Relaxed structures: Si3CGe2

Films of Si3CGe2 with (11-20) faces were cut to different thicknesses. Each has the bulk's composition, and bare surfaces. Indices refer to the conventional cell of the ordered crystal (P3m1). The in-plane lattice was held at the bulk's, and all atoms relaxed.

The (11-20) surface of Si3CGe2 (P3m1), 9.1 Å film, relaxed in PBEsol (GPAW):
30
Lattice="9.1132 0 0 0 6.3105 0 0 0 20.2867" pbc="T T F"
Ge 1.878 3.346 5.816
Ge 5.657 1.372 5.893
Si 3.213 1.499 6.67
Si 6.491 5.559 6.785
Si 8.975 3.337 7.246
C 8.175 5.033 7.224
Si 2.883 3.914 8.053
Si 6.409 1.92 8.184
Ge 5.341 4.062 8.198
Ge 2.187 6.23 8.15
C 8.309 1.995 8.511
Si 8.879 6.231 8.511
Si 3.064 0.864 10.143
Ge 5.431 0.991 10.143
Ge 2.082 3.031 10.143
Si 8.804 3.003 10.143
Si 6.379 5.138 10.143
C 8.323 5.255 10.143
C 8.309 1.995 11.776
Si 8.879 6.231 11.776
Si 6.409 1.92 12.103
Ge 5.341 4.062 12.089
Ge 2.187 6.23 12.136
Si 2.883 3.914 12.234
Si 8.975 3.337 13.041
C 8.175 5.033 13.063
Si 6.491 5.559 13.502
Si 3.213 1.499 13.617
Ge 5.657 1.372 14.394
Ge 1.878 3.346 14.471
